Relaxed structures: Na2Mn2AsSb

Biaxial strain was applied to Na2Mn2AsSb in the (001) plane. Positive strain is tensile. The atoms and the rest of the lattice relaxed, so that the only stress is the imposed one.

Na2Mn2AsSb (P4mm), -0.75% biaxial strain in the (001) plane, spin-polarized, relaxed in PBEsol (VASP):
{"group": "P4mm", "cell": {"a": 4.131, "c": 7.283}, "sites": [["As", "1b", 0.5, 0.5, 0.2067], ["Mn", "2c", 0, 0.5, 0.0141], ["Na", "1a", 0, 0, 0.3439], ["Na", "1b", 0.5, 0.5, 0.6359], ["Sb", "1a", 0, 0, 0.7853]]}

Na2Mn2AsSb (P4mm), -1.5% biaxial strain in the (001) plane, spin-polarized, relaxed in PBEsol (VASP):
{"group": "P4mm", "cell": {"a": 4.1, "c": 7.325}, "sites": [["As", "1b", 0.5, 0.5, 0.2075], ["Mn", "2c", 0, 0.5, 0.0142], ["Na", "1a", 0, 0, 0.3445], ["Na", "1b", 0.5, 0.5, 0.6344], ["Sb", "1a", 0, 0, 0.7852]]}

Na2Mn2AsSb (P4mm), -2.25% biaxial strain in the (001) plane, spin-polarized, relaxed in PBEsol (VASP):
{"group": "P4mm", "cell": {"a": 4.069, "c": 7.368}, "sites": [["As", "1b", 0.5, 0.5, 0.2084], ["Mn", "2c", 0, 0.5, 0.0145], ["Na", "1a", 0, 0, 0.3448], ["Na", "1b", 0.5, 0.5, 0.6326], ["Sb", "1a", 0, 0, 0.7851]]}

Na2Mn2AsSb (P4mm), -2.25% biaxial strain in the (001) plane, other dimensions held, spin-polarized, relaxed in PBEsol (VASP):
{"group": "P4mm", "cell": {"a": 4.069, "c": 7.24}, "sites": [["As", "1b", 0.5, 0.5, 0.2102], ["Mn", "2c", 0, 0.5, 0.0144], ["Na", "1a", 0, 0, 0.3453], ["Na", "1b", 0.5, 0.5, 0.633], ["Sb", "1a", 0, 0, 0.7828]]}
